Relaxed structures: InGa2AlO6

Biaxial strain was applied to InGa2AlO6 in the (0001) plane. Positive strain is tensile. Indices refer to the conventional cell of the ordered crystal (R3). The atoms and the rest of the lattice relaxed, so that the only stress is the imposed one.

InGa2AlO6 (R3), -0.75% biaxial strain in the (0001) plane, relaxed in PBE (VASP):
{"group": "R3", "cell": {"a": 5.085, "c": 13.841}, "sites": [["Al", "3a", 0, 0, 0.3479], ["Ga", "3a", 0, 0, 0.647], ["Ga", "3a", 0, 0, 0.8573], ["In", "3a", 0, 0, 0.1339], ["O", "9b", 0.0338, 0.3565, 0.9229], ["O", "9b", 0.0611, 0.7132, 0.4151]]}

InGa2AlO6 (R3), +0.75% biaxial strain in the (0001) plane, relaxed in PBE (VASP):
{"group": "R3", "cell": {"a": 5.162, "c": 13.7}, "sites": [["Al", "3a", 0, 0, 0.3488], ["Ga", "3a", 0, 0, 0.6464], ["Ga", "3a", 0, 0, 0.858], ["In", "3a", 0, 0, 0.1329], ["O", "9b", 0.0343, 0.3568, 0.9228], ["O", "9b", 0.0604, 0.7117, 0.4151]]}

InGa2AlO6 (R3), +1.5% biaxial strain in the (0001) plane, relaxed in PBE (VASP):
{"group": "R3", "cell": {"a": 5.2, "c": 13.632}, "sites": [["Al", "3a", 0, 0, 0.3493], ["Ga", "3a", 0, 0, 0.6461], ["Ga", "3a", 0, 0, 0.8584], ["In", "3a", 0, 0, 0.1325], ["O", "9b", 0.0345, 0.3569, 0.9228], ["O", "9b", 0.0599, 0.711, 0.4151]]}

InGa2AlO6 (R3), +1.5% biaxial strain in the (0001) plane, other dimensions held, relaxed in PBE (VASP):
{"group": "R3", "cell": {"a": 5.2, "c": 13.771}, "sites": [["Al", "3a", 0, 0, 0.3491], ["Ga", "3a", 0, 0, 0.6468], ["Ga", "3a", 0, 0, 0.8585], ["In", "3a", 0, 0, 0.1333], ["O", "9b", 0.0342, 0.357, 0.9227], ["O", "9b", 0.0595, 0.7106, 0.4148]]}
